Relaxed structures: TaWMo2P4

Biaxial strain was applied to TaWMo2P4 in the (001) plane. Positive strain is tensile. Indices refer to the conventional cell of the ordered crystal (Pmm2). The atoms and the rest of the lattice relaxed, so that the only stress is the imposed one.

TaWMo2P4 (Pmm2), relaxed in r2SCAN (VASP):
{"group": "Pmm2", "cell": {"a": 3.211, "b": 3.253, "c": 11.322}, "sites": [["Mo", "1a", 0, 0, 0.0034], ["Mo", "1a", 0, 0, 0.4946], ["P", "1c", 0.5, 0, 0.1681], ["P", "1c", 0.5, 0, 0.6619], ["P", "1d", 0.5, 0.5, 0.4156], ["P", "1d", 0.5, 0.5, 0.9214], ["Ta", "1b", 0, 0.5, 0.7507], ["W", "1b", 0, 0.5, 0.251]]}

TaWMo2P4 (Pmm2), relaxed in PBE (VASP):
{"group": "Pmm2", "cell": {"a": 3.227, "b": 3.26, "c": 11.343}, "sites": [["Mo", "1a", 0, 0, 0.0032], ["Mo", "1a", 0, 0, 0.4948], ["P", "1c", 0.5, 0, 0.1678], ["P", "1c", 0.5, 0, 0.6619], ["P", "1d", 0.5, 0.5, 0.4159], ["P", "1d", 0.5, 0.5, 0.9213], ["Ta", "1b", 0, 0.5, 0.7507], ["W", "1b", 0, 0.5, 0.2511]]}

TaWMo2P4 (Pmm2), relaxed in RPBE (SIESTA):
{"group": "Pmm2", "cell": {"a": 3.244, "b": 3.278, "c": 11.403}, "sites": [["Mo", "1a", 0, 0, 0.0029], ["Mo", "1a", 0, 0, 0.4948], ["P", "1c", 0.5, 0, 0.1677], ["P", "1c", 0.5, 0, 0.6623], ["P", "1d", 0.5, 0.5, 0.416], ["P", "1d", 0.5, 0.5, 0.921], ["Ta", "1b", 0, 0.5, 0.7507], ["W", "1b", 0, 0.5, 0.2512]]}

TaWMo2P4 (Pmm2), -1.6% biaxial strain in the (001) plane, relaxed in r2SCAN (VASP):
{"group": "Pmm2", "cell": {"a": 3.159, "b": 3.201, "c": 11.474}, "sites": [["Mo", "1a", 0, 0, 0.004], ["Mo", "1a", 0, 0, 0.4951], ["P", "1c", 0.5, 0, 0.1673], ["P", "1c", 0.5, 0, 0.6606], ["P", "1d", 0.5, 0.5, 0.4151], ["P", "1d", 0.5, 0.5, 0.921], ["Ta", "1b", 0, 0.5, 0.7514], ["W", "1b", 0, 0.5, 0.252]]}

TaWMo2P4 (Pmm2), -1.6% biaxial strain in the (001) plane, relaxed in PBE (VASP):
{"group": "Pmm2", "cell": {"a": 3.175, "b": 3.208, "c": 11.502}, "sites": [["Mo", "1a", 0, 0, 0.0039], ["Mo", "1a", 0, 0, 0.4954], ["P", "1c", 0.5, 0, 0.167], ["P", "1c", 0.5, 0, 0.6606], ["P", "1d", 0.5, 0.5, 0.4154], ["P", "1d", 0.5, 0.5, 0.9209], ["Ta", "1b", 0, 0.5, 0.7514], ["W", "1b", 0, 0.5, 0.2522]]}

TaWMo2P4 (Pmm2), -1.6% biaxial strain in the (001) plane, relaxed in RPBE (SIESTA):
{"group": "Pmm2", "cell": {"a": 3.192, "b": 3.225, "c": 11.561}, "sites": [["Mo", "1a", 0, 0, 0.0037], ["Mo", "1a", 0, 0, 0.4954], ["P", "1c", 0.5, 0, 0.1669], ["P", "1c", 0.5, 0, 0.6609], ["P", "1d", 0.5, 0.5, 0.4155], ["P", "1d", 0.5, 0.5, 0.9206], ["Ta", "1b", 0, 0.5, 0.7514], ["W", "1b", 0, 0.5, 0.2523]]}

TaWMo2P4 (Pmm2), -0.8% biaxial strain in the (001) plane, relaxed in r2SCAN (VASP):
{"group": "Pmm2", "cell": {"a": 3.185, "b": 3.227, "c": 11.396}, "sites": [["Mo", "1a", 0, 0, 0.0037], ["Mo", "1a", 0, 0, 0.4948], ["P", "1c", 0.5, 0, 0.1677], ["P", "1c", 0.5, 0, 0.6613], ["P", "1d", 0.5, 0.5, 0.4154], ["P", "1d", 0.5, 0.5, 0.9213], ["Ta", "1b", 0, 0.5, 0.751], ["W", "1b", 0, 0.5, 0.2515]]}

TaWMo2P4 (Pmm2), -0.8% biaxial strain in the (001) plane, relaxed in PBE (VASP):
{"group": "Pmm2", "cell": {"a": 3.201, "b": 3.234, "c": 11.42}, "sites": [["Mo", "1a", 0, 0, 0.0035], ["Mo", "1a", 0, 0, 0.4951], ["P", "1c", 0.5, 0, 0.1674], ["P", "1c", 0.5, 0, 0.6612], ["P", "1d", 0.5, 0.5, 0.4157], ["P", "1d", 0.5, 0.5, 0.9211], ["Ta", "1b", 0, 0.5, 0.7511], ["W", "1b", 0, 0.5, 0.2516]]}

TaWMo2P4 (Pmm2), -0.8% biaxial strain in the (001) plane, relaxed in RPBE (SIESTA):
{"group": "Pmm2", "cell": {"a": 3.218, "b": 3.252, "c": 11.48}, "sites": [["Mo", "1a", 0, 0, 0.0033], ["Mo", "1a", 0, 0, 0.4951], ["P", "1c", 0.5, 0, 0.1673], ["P", "1c", 0.5, 0, 0.6616], ["P", "1d", 0.5, 0.5, 0.4158], ["P", "1d", 0.5, 0.5, 0.9208], ["Ta", "1b", 0, 0.5, 0.7511], ["W", "1b", 0, 0.5, 0.2518]]}

TaWMo2P4 (Pmm2), +0.8% biaxial strain in the (001) plane, relaxed in r2SCAN (VASP):
{"group": "Pmm2", "cell": {"a": 3.236, "b": 3.28, "c": 11.252}, "sites": [["Mo", "1a", 0, 0, 0.0031], ["Mo", "1a", 0, 0, 0.4944], ["P", "1c", 0.5, 0, 0.1685], ["P", "1c", 0.5, 0, 0.6625], ["P", "1d", 0.5, 0.5, 0.4158], ["P", "1d", 0.5, 0.5, 0.9216], ["Ta", "1b", 0, 0.5, 0.7503], ["W", "1b", 0, 0.5, 0.2505]]}

TaWMo2P4 (Pmm2), +0.8% biaxial strain in the (001) plane, relaxed in PBE (VASP):
{"group": "Pmm2", "cell": {"a": 3.252, "b": 3.286, "c": 11.269}, "sites": [["Mo", "1a", 0, 0, 0.0029], ["Mo", "1a", 0, 0, 0.4946], ["P", "1c", 0.5, 0, 0.1682], ["P", "1c", 0.5, 0, 0.6625], ["P", "1d", 0.5, 0.5, 0.4161], ["P", "1d", 0.5, 0.5, 0.9215], ["Ta", "1b", 0, 0.5, 0.7503], ["W", "1b", 0, 0.5, 0.2506]]}

TaWMo2P4 (Pmm2), +0.8% biaxial strain in the (001) plane, relaxed in RPBE (SIESTA):
{"group": "Pmm2", "cell": {"a": 3.27, "b": 3.304, "c": 11.329}, "sites": [["Mo", "1a", 0, 0, 0.0026], ["Mo", "1a", 0, 0, 0.4946], ["P", "1c", 0.5, 0, 0.1681], ["P", "1c", 0.5, 0, 0.6629], ["P", "1d", 0.5, 0.5, 0.4162], ["P", "1d", 0.5, 0.5, 0.9212], ["Ta", "1b", 0, 0.5, 0.7503], ["W", "1b", 0, 0.5, 0.2507]]}

TaWMo2P4 (Pmm2), +1.6% biaxial strain in the (001) plane, relaxed in r2SCAN (VASP):
{"group": "Pmm2", "cell": {"a": 3.262, "b": 3.306, "c": 11.184}, "sites": [["Mo", "1a", 0, 0, 0.0029], ["Mo", "1a", 0, 0, 0.4942], ["P", "1c", 0.5, 0, 0.1688], ["P", "1c", 0.5, 0, 0.6631], ["P", "1d", 0.5, 0.5, 0.4159], ["P", "1d", 0.5, 0.5, 0.9218], ["Ta", "1b", 0, 0.5, 0.75], ["W", "1b", 0, 0.5, 0.2501]]}

TaWMo2P4 (Pmm2), +1.6% biaxial strain in the (001) plane, relaxed in PBE (VASP):
{"group": "Pmm2", "cell": {"a": 3.278, "b": 3.312, "c": 11.197}, "sites": [["Mo", "1a", 0, 0, 0.0026], ["Mo", "1a", 0, 0, 0.4944], ["P", "1c", 0.5, 0, 0.1685], ["P", "1c", 0.5, 0, 0.6631], ["P", "1d", 0.5, 0.5, 0.4163], ["P", "1d", 0.5, 0.5, 0.9217], ["Ta", "1b", 0, 0.5, 0.7499], ["W", "1b", 0, 0.5, 0.2501]]}

TaWMo2P4 (Pmm2), +1.6% biaxial strain in the (001) plane, relaxed in RPBE (SIESTA):
{"group": "Pmm2", "cell": {"a": 3.296, "b": 3.33, "c": 11.257}, "sites": [["Mo", "1a", 0, 0, 0.0024], ["Mo", "1a", 0, 0, 0.4943], ["P", "1c", 0.5, 0, 0.1685], ["P", "1c", 0.5, 0, 0.6635], ["P", "1d", 0.5, 0.5, 0.4164], ["P", "1d", 0.5, 0.5, 0.9214], ["Ta", "1b", 0, 0.5, 0.75], ["W", "1b", 0, 0.5, 0.2502]]}

TaWMo2P4 (Pmm2), +1.6% biaxial strain in the (001) plane, other dimensions held, relaxed in r2SCAN (VASP):
{"group": "Pmm2", "cell": {"a": 3.262, "b": 3.306, "c": 11.323}, "sites": [["Mo", "1a", 0, 0, 0.0032], ["Mo", "1a", 0, 0, 0.4942], ["P", "1c", 0.5, 0, 0.1686], ["P", "1c", 0.5, 0, 0.6626], ["P", "1d", 0.5, 0.5, 0.4156], ["P", "1d", 0.5, 0.5, 0.9216], ["Ta", "1b", 0, 0.5, 0.7503], ["W", "1b", 0, 0.5, 0.2505]]}

TaWMo2P4 (Pmm2), +1.6% biaxial strain in the (001) plane, other dimensions held, relaxed in PBE (VASP):
{"group": "Pmm2", "cell": {"a": 3.278, "b": 3.312, "c": 11.343}, "sites": [["Mo", "1a", 0, 0, 0.0029], ["Mo", "1a", 0, 0, 0.4944], ["P", "1c", 0.5, 0, 0.1683], ["P", "1c", 0.5, 0, 0.6626], ["P", "1d", 0.5, 0.5, 0.4159], ["P", "1d", 0.5, 0.5, 0.9215], ["Ta", "1b", 0, 0.5, 0.7503], ["W", "1b", 0, 0.5, 0.2506]]}

TaWMo2P4 (Pmm2), +1.6% biaxial strain in the (001) plane, other dimensions held, relaxed in RPBE (SIESTA):
{"group": "Pmm2", "cell": {"a": 3.296, "b": 3.33, "c": 11.403}, "sites": [["Mo", "1a", 0, 0, 0.0027], ["Mo", "1a", 0, 0, 0.4944], ["P", "1c", 0.5, 0, 0.1683], ["P", "1c", 0.5, 0, 0.663], ["P", "1d", 0.5, 0.5, 0.416], ["P", "1d", 0.5, 0.5, 0.9212], ["Ta", "1b", 0, 0.5, 0.7503], ["W", "1b", 0, 0.5, 0.2507]]}
